Crystal record: TlAsP2S6 (P21)

This crystal was modelled from TlSbP2S6 (P21) by replacing Sb by As.

We optimised the atoms and lattice with plane-wave HSE06 in VASP, keeping the symmetry. We then ran GLLB-SC (GPAW) on the result. For comparison we relaxed it with r2SCAN (VASP) and the machine-learned potential PET-MAD-S 1.6.

Computing times, on virtual CPUs of a shared Intel Xeon server
Method | k-points | One run
HSE06 (VASP) | 3×2×2 | not given
r2SCAN (VASP) | 4×3×2 | not given
GLLB-SC (GPAW) | 4×3×2 | 7.8 min on 2 CPUs
LMBJ (VASP) | 4×3×2 | not given
M05 (VASP) | 2×2×1 | not given
PET-MAD-S 1.6 | n/a | under 1 s on 1 CPU
One run is the wall time to compute the 20-atom cell from scratch, at fixed geometry with those k-points, plus any analysis of its bands, orbitals and charges, which differs between methods. Semilocal runs correct the energies, forces and stresses of HSE06 (VASP) for a coarse k-mesh, and a single run's time leaves them out.

Spin-orbit coupling is left out of the properties listed below, though the crystal holds Tl. The formation energy's elemental references include orthorhombic P and the S8 molecule. The HSE06 k-mesh is coarse, which can put its gap about 0.05 eV off.

Monoclinic, P21 (No. 4), with a = 6.723 Å, b = 8.093 Å, c = 10.059 Å, β = 95.9°
P 2a (0.197, 0.313, 0.3287), 2a (0.311, 0.508, 0.1990)
S 2a (0.936, 0.237, 0.2499), 2a (0.117, 0.689, 0.2163), 2a (0.208, 0.434, 0.5129), 2a (0.350, 0.414, 0.0249), 2a (0.388, 0.112, 0.3465), 2a (0.429, 0.066, 0.6805)
As 2a (0.621, 0.176, 0.5285)
Tl 2a (0.168, 0.009, 0.0162)

As has 3 S at 2.28 to 2.34 Å.

Band gap (eV): HSE06 gives 3.10, r2SCAN gives 2.29, GLLB-SC gives 3.79
Formation energy (eV/atom): HSE06 gives −0.293, r2SCAN gives −0.341, PET-MAD-S 1.6 gives −0.355
Volume per atom (Å³): HSE06 gives 27.22, r2SCAN gives 25.44, PET-MAD-S 1.6 gives 25.50
Bulk modulus (GPa): PET-MAD-S 1.6 gives 13
Harmonic-mean hole mass (m_e): r2SCAN gives 2.12

In HSE06 the gap is indirect; the conduction edge is mainly As p and S p. PBEsol in the program VASP disagrees on the harmonic-mean hole mass, giving 1.55 m_e.

At 0 K, PET-MAD-S 1.6 finds no imaginary vibration in a supercell of 80 atoms.